Relaxed structures: MnFe2Co

In MnFe2Co, every Mn atom was replaced by Ni or Pd. Each began in the structure of MnFe2Co, and the atoms and the lattice relaxed within its symmetry.

MnFe2Co (P-6m2), spin-polarized, relaxed in PBE (VASP) (doubtful):
{"group": "P-6m2", "cell": {"a": 2.479, "c": 7.968}, "sites": [["Co", "1f", "2/3", "1/3", 0.5], ["Fe", "2h", "1/3", "2/3", 0.2462], ["Mn", "1e", "2/3", "1/3", 0]]}

NiFe2Co (P-6m2), spin-polarized, relaxed in PBE (VASP):
{"group": "P-6m2", "cell": {"a": 2.507, "c": 8.322}, "sites": [["Co", "1f", "2/3", "1/3", 0.5], ["Fe", "2h", "1/3", "2/3", 0.2487], ["Ni", "1e", "2/3", "1/3", 0]]}

PdFe2Co (P-6m2), held on the lattice of MnFe2Co, spin-polarized, relaxed in PBE (VASP):
{"group": "P-6m2", "cell": {"a": 2.479, "c": 7.969}, "sites": [["Co", "1f", "2/3", "1/3", 0.5], ["Fe", "2h", "1/3", "2/3", 0.2643], ["Pd", "1e", "2/3", "1/3", 0]]}
